Cd2LiGe (F-43m)

This crystal was derived from Mg2CuGe (F-43m; itself made from Li2ZnGe by substitution) by replacing Cu by Li, then replacing Mg by Cd.

How was it computed?
VASP relaxed the cell in r2SCAN, with PBE PAW potentials (Li_sv, Ge_d, Cd), a 520 eV cutoff, Gaussian smearing of 0.1 eV. A copy was also relaxed with PBE (Quantum ESPRESSO), the machine-learned potential PET-OMAD-S and MS2 (GPAW).

Computing times, on virtual CPUs of a shared server
Method | k-points | One run
r2SCAN (VASP) | 10×10×10 | not given
r2SCAN (GPAW) | 10×10×10 | 2.1 min on 2 CPUs
PBE (Quantum ESPRESSO) | 10×10×10 | not given
MS2 (GPAW) | 10×10×10 | 1.7 min on 2 CPUs
PET-OMAD-S | n/a | under 1 s on 1 CPU
One run is the wall time to compute the 4-atom cell from scratch, at fixed geometry with those k-points, plus any analysis of its bands, orbitals and charges, which differs between methods.

A machine-learned potential finds that this structure, once disturbed, distorts and gains at least 41 meV per atom. The density of states is a broadened average over interpolated bands, and can be 20% or more from the value at the Fermi level itself. The Fermi velocity is from interpolated bands, which at times puts it 10 to 20% too low.

What does the calculation predict?
Property | r2SCAN | PBE | PET-OMAD-S | MS2
Formation energy (eV/atom) | −0.029 | −0.055 | −0.061 | n/a
Volume per atom (Å³) | 19.49 | 20.03 | 19.09 | 18.86
Density of states at E_F (states/eV per atom) | 0.36 | 0.44 | n/a | 0.40
Highest phonon at Γ (cm⁻¹) | n/a | n/a | 234 | n/a
Mean Fermi velocity (10⁵ m/s) | 9.9 | 8.8 | n/a | 9.3

It has no band gap in r2SCAN, and the states at the Fermi level are mainly Ge p, Cd s and Cd p. Local-orbital optB88-vdW in the program CP2K has no result, as it failed a test of convergence.

What is known of its stability?
At 0 K, local-orbital PBE in the program SIESTA finds almost no stiffness against one strain.

Where are the atoms?
data_Cd2LiGe
_symmetry_space_group_name_H-M 'F-43m'
_symmetry_Int_Tables_number 216
_cell_length_a 6.782
_cell_length_b 6.782
_cell_length_c 6.782
_cell_angle_alpha 90
_cell_angle_beta 90
_cell_angle_gamma 90
loop_
_atom_site_label
_atom_site_fract_x
_atom_site_fract_y
_atom_site_fract_z
Cd1 0.25 0.25 0.25
Cd2 0 0 0
Li1 0.25 0.25 0.75
Ge1 0 0 0.5